InGaAl2P2SbAs (Cm)

InGaAl2P2SbAs was built from GaAlPSb (Cm; itself made from AlSb by substitution) by replacing 50% of the Ga by In in an ordered pattern, then replacing 50% of the Sb by As in an ordered pattern.

Method
Structure relaxed by r2SCAN in the program VASP. Also run on that structure: the hybrid HSE03 (VASP). Relaxed separately: PBEsol (VASP).

Computing times, on virtual CPUs of a shared Intel Xeon server
Method | k-points | One run
r2SCAN (VASP) | 6×4×6 | 4.3 min on 1 CPU
PBEsol (VASP) | 6×4×6 | 3.1 min on 1 CPU
r2SCAN+rVV10 (VASP) | 6×4×6 | 3.3 min on 4 CPUs
HSE03 (VASP) | 3×2×3 | 2.9 min on 2 CPUs
One run is the wall time to compute the 8-atom cell from scratch, at fixed geometry with those k-points, plus any analysis of its bands, orbitals and charges, which differs between methods.

Spin-orbit coupling is left out of the properties listed below, though the crystal holds Sb. The formation energy's elemental references include orthorhombic P.

Structure
The crystal is monoclinic (Cm). Its primitive cell in fractional coordinates:
a, b, c = 4.068, 7.085, 7.877 Å; α, β, γ = 63.45°, 104.96°, 90°
Al 0.5064 0.1515 0.0128
Al 0.2507 0.0651 0.5013
P 0.6872 0.9904 0.3744
P 0.4305 0.906 0.8611
In 0.7595 0.5904 0.5191
Ga 0.9867 0.6904 0.9734
As 0.9513 0.3789 0.9027
Sb 0.1778 0.477 0.3556

Properties
Property | Method and value
Band gap (eV) | r2SCAN gives 0.34, HSE03 gives 0.58, PBEsol gives 0.00
Formation energy (eV/atom) | r2SCAN gives −0.395, PBEsol gives −0.248
Volume per atom (Å³) | r2SCAN gives 24.30, PBEsol gives 24.13
Bulk modulus (GPa) | PBEsol gives 66

In r2SCAN the conduction edge is mainly Ga s and P s.

Stability
At 0 K, r2SCAN finds no imaginary vibration at the zone centre. Its r2SCAN energy of mixing from InGaAl2P2Sb2 and InGaAl2P2As2 in the Cm structure is +20 meV/atom.